Relaxed structures: CaAgZn4

In CaAgZn4, one Ca atom in 4 was replaced by Sc, Sr or Zr. All runs used one cell of 24 atoms, in which the atoms and the lattice relaxed.

CaAgZn4 (F-43m), relaxed in r2SCAN+SOC:
{"group": "F-43m", "cell": {"a": 7.419}, "sites": [["Ag", "4c", 0.25, 0.25, 0.25], ["Ca", "4a", 0, 0, 0], ["Zn", "16e", 0.124, 0.124, 0.624]]}

CaAgZn4 (F-43m), relaxed in HSE06:
{"group": "F-43m", "cell": {"a": 7.542}, "sites": [["Ag", "4c", 0.25, 0.25, 0.25], ["Ca", "4a", 0, 0, 0], ["Zn", "16e", 0.1239, 0.1239, 0.6239]]}

Sc substituting for Ca in CaAgZn4 (F-43m), 1 in 4, relaxed in r2SCAN:
{"group": "P-43m", "cell": {"a": 7.376}, "sites": [["Ag", "4e", 0.2465, 0.2465, 0.2465], ["Ca", "3c", 0, 0.5, 0.5], ["Sc", "1a", 0, 0, 0], ["Zn", "4e", 0.3755, 0.3755, 0.6245], ["Zn", "12i", 0.1206, 0.1206, 0.6324]]}

Sc substituting for Ca in CaAgZn4 (F-43m), 1 in 4, relaxed in PBEsol:
{"group": "P-43m", "cell": {"a": 7.318}, "sites": [["Ag", "4e", 0.2464, 0.2464, 0.2464], ["Ca", "3c", 0, 0.5, 0.5], ["Sc", "1a", 0, 0, 0], ["Zn", "4e", 0.3754, 0.3754, 0.6246], ["Zn", "12i", 0.1208, 0.1208, 0.6319]]}

Sc substituting for Ca in CaAgZn4 (F-43m), 1 in 4, relaxed in r2SCAN+SOC:
{"group": "P-43m", "cell": {"a": 7.375}, "sites": [["Ag", "4e", 0.2467, 0.2467, 0.2467], ["Ca", "3c", 0, 0.5, 0.5], ["Sc", "1a", 0, 0, 0], ["Zn", "4e", 0.3755, 0.3755, 0.6245], ["Zn", "12i", 0.1205, 0.1205, 0.6325]]}

Sc substituting for Ca in CaAgZn4 (F-43m), 1 in 4, relaxed in HSE06:
{"group": "P-43m", "cell": {"a": 7.49}, "sites": [["Ag", "4e", 0.2461, 0.2461, 0.2461], ["Ca", "3c", 0, 0.5, 0.5], ["Sc", "1a", 0, 0, 0], ["Zn", "4e", 0.3756, 0.3756, 0.6244], ["Zn", "12i", 0.1203, 0.1203, 0.633]]}

Sr substituting for Ca in CaAgZn4 (F-43m), 1 in 4, relaxed in r2SCAN:
{"group": "P-43m", "cell": {"a": 7.475}, "sites": [["Ag", "4e", 0.2601, 0.2601, 0.2601], ["Ca", "3c", 0, 0.5, 0.5], ["Sr", "1a", 0, 0, 0], ["Zn", "4e", 0.3758, 0.3758, 0.6242], ["Zn", "12i", 0.1276, 0.1276, 0.6161]]}

Sr substituting for Ca in CaAgZn4 (F-43m), 1 in 4, relaxed in PBEsol:
{"group": "P-43m", "cell": {"a": 7.408}, "sites": [["Ag", "4e", 0.2588, 0.2588, 0.2588], ["Ca", "3c", 0, 0.5, 0.5], ["Sr", "1a", 0, 0, 0], ["Zn", "4e", 0.376, 0.376, 0.624], ["Zn", "12i", 0.1274, 0.1274, 0.6169]]}

Sr substituting for Ca in CaAgZn4 (F-43m), 1 in 4, relaxed in r2SCAN+SOC:
{"group": "P-43m", "cell": {"a": 7.473}, "sites": [["Ag", "4e", 0.26, 0.26, 0.26], ["Ca", "3c", 0, 0.5, 0.5], ["Sr", "1a", 0, 0, 0], ["Zn", "4e", 0.3758, 0.3758, 0.6242], ["Zn", "12i", 0.1277, 0.1277, 0.6158]]}

Sr substituting for Ca in CaAgZn4 (F-43m), 1 in 4, relaxed in HSE06:
{"group": "P-43m", "cell": {"a": 7.595}, "sites": [["Ag", "4e", 0.2593, 0.2593, 0.2593], ["Ca", "3c", 0, 0.5, 0.5], ["Sr", "1a", 0, 0, 0], ["Zn", "4e", 0.3761, 0.3761, 0.6239], ["Zn", "12i", 0.1274, 0.1274, 0.6165]]}

Zr substituting for Ca in CaAgZn4 (F-43m), 1 in 4, relaxed in r2SCAN:
{"group": "P-43m", "cell": {"a": 7.381}, "sites": [["Ag", "4e", 0.2532, 0.2532, 0.2532], ["Ca", "3c", 0, 0.5, 0.5], ["Zn", "4e", 0.375, 0.375, 0.625], ["Zn", "12i", 0.1192, 0.1192, 0.6352], ["Zr", "1a", 0, 0, 0]]}

Zr substituting for Ca in CaAgZn4 (F-43m), 1 in 4, relaxed in PBEsol:
{"group": "P-43m", "cell": {"a": 7.321}, "sites": [["Ag", "4e", 0.2526, 0.2526, 0.2526], ["Ca", "3c", 0, 0.5, 0.5], ["Zn", "4e", 0.375, 0.375, 0.625], ["Zn", "12i", 0.1197, 0.1197, 0.6343], ["Zr", "1a", 0, 0, 0]]}

Zr substituting for Ca in CaAgZn4 (F-43m), 1 in 4, relaxed in r2SCAN+SOC:
{"group": "P-43m", "cell": {"a": 7.379}, "sites": [["Ag", "4e", 0.2535, 0.2535, 0.2535], ["Ca", "3c", 0, 0.5, 0.5], ["Zn", "4e", 0.3751, 0.3751, 0.6249], ["Zn", "12i", 0.1192, 0.1192, 0.6352], ["Zr", "1a", 0, 0, 0]]}

Zr substituting for Ca in CaAgZn4 (F-43m), 1 in 4, relaxed in HSE06:
{"group": "P-43m", "cell": {"a": 7.489}, "sites": [["Ag", "4e", 0.253, 0.253, 0.253], ["Ca", "3c", 0, 0.5, 0.5], ["Zn", "4e", 0.3753, 0.3753, 0.6247], ["Zn", "12i", 0.1186, 0.1186, 0.6369], ["Zr", "1a", 0, 0, 0]]}
